Computed properties of CaIrGa6 (P4/mmm)

CaIrGa6 was modelled from CaPtGa6 (P4/mmm) by replacing Pt by Ir.

The geometry is from r2SCAN (VASP, 450 eV cutoff) under symmetry constraints. Values from PBEsol (GPAW) and the machine-learned potential MACE-MPA-0 follow a separate relaxation.

Computing times, on virtual CPUs of a shared AMD EPYC server
Method | k-points | One run
r2SCAN (VASP) | 9×9×5 | not given
r2SCAN (GPAW) | 9×9×5 | 2 min on 6 CPUs
PBEsol (GPAW) | 9×9×5 | 2 min on 2 CPUs
r2SCAN+rVV10 (VASP) | 9×9×5 | not given
MS-PBEl (VASP) | 9×9×5 | not given
HSE06 (VASP) | 8×8×4 | not given
MACE-MPA-0 | n/a | under 1 s on 1 CPU
One run is the wall time to compute the 8-atom cell from scratch, at fixed geometry with those k-points, plus any analysis of its bands, orbitals and charges, which differs between methods. HSE06 (VASP) takes its exact exchange from every second k-point along each axis.

The density of states is a broadened average over interpolated bands, and can be 20% or more from the value at the Fermi level itself.

data_CaIrGa6
_symmetry_space_group_name_H-M 'P4/mmm'
_symmetry_Int_Tables_number 123
_cell_length_a 4.236
_cell_length_b 4.236
_cell_length_c 8.329
_cell_angle_alpha 90
_cell_angle_beta 90
_cell_angle_gamma 90
loop_
_atom_site_label
_atom_site_fract_x
_atom_site_fract_y
_atom_site_fract_z
Ca1 0 0 0
Ga1 0.5 0.5 0.1455
Ga2 0 0.5 0.3316
Ir1 0 0 0.5

Property | r2SCAN | PBEsol | MACE-MPA-0
Formation energy (eV/atom) | −0.450 | −0.401 | −0.409
Volume per atom (Å³) | 18.68 | 18.70 | 19.48
Bulk modulus (GPa) | n/a | n/a | 67
Density of states at E_F (states/eV per atom) | 0.32 | 0.34 | n/a

It has no band gap in r2SCAN, and the states at the Fermi level are mainly Ga p and Ir d. It has none in HSE06 either.

At 0 K, MACE-MPA-0 finds no imaginary vibration in a supercell of 32 atoms.